Computed properties of V4C (Pm-3m)

This crystal was modelled from V4N (Pm-3m; itself made from Fe4N by substitution) by replacing N by C.

PBE: plane-wave DFT (GPAW), gave the structure
PET-MAD-S 1.6: machine-learned potential, relaxed for itself
PBEsol: plane-wave DFT (Quantum ESPRESSO), relaxed for itself

Computing times, on virtual CPUs of a shared server
Method | k-points | One run
PBE (GPAW) | 10×10×10 | 1.7 min on 4 CPUs
PBEsol (Quantum ESPRESSO) | 10×10×10 | not given
r2SCAN (VASP) | 10×10×10 | not given
PET-MAD-S 1.6 | n/a | under 1 s on 1 CPU
One run is the wall time to compute the 5-atom cell from scratch, at fixed geometry with those k-points, plus any analysis of its bands, orbitals and charges, which differs between methods.

A machine-learned potential finds that this structure, once disturbed, distorts and gains at least 77 meV per atom. The density of states is a broadened average over interpolated bands, and can be 20% or more from the value at the Fermi level itself. The formation energy's elemental references include diamond-cubic C.

The crystal is cubic (Pm-3m). Its primitive cell in fractional coordinates:
a, b, c = 3.976, 3.976, 3.976 Å; α, β, γ = 90°, 90°, 90°
C 0.5 0.5 0.5
V 0 0.5 0.5
V 0.5 0.5 0
V 0.5 0 0.5
V 0 0 0

Property | Method and value
Formation energy (eV/atom) | PBE gives −0.127, PET-MAD-S 1.6 gives −0.162, PBEsol gives −0.132
Volume per atom (Å³) | PBE gives 12.58, PET-MAD-S 1.6 gives 12.35, PBEsol gives 12.10
Bulk modulus (GPa) | PET-MAD-S 1.6 gives 198
Density of states at E_F (states/eV per atom) | PBE gives 1.27, PBEsol gives 1.21

It has no band gap in PBE, and the states at the Fermi level are mainly V d.

At 0 K, PET-MAD-S 1.6 finds it unstable, with imaginary vibration in a supercell of 40 atoms (down to 125i cm⁻¹).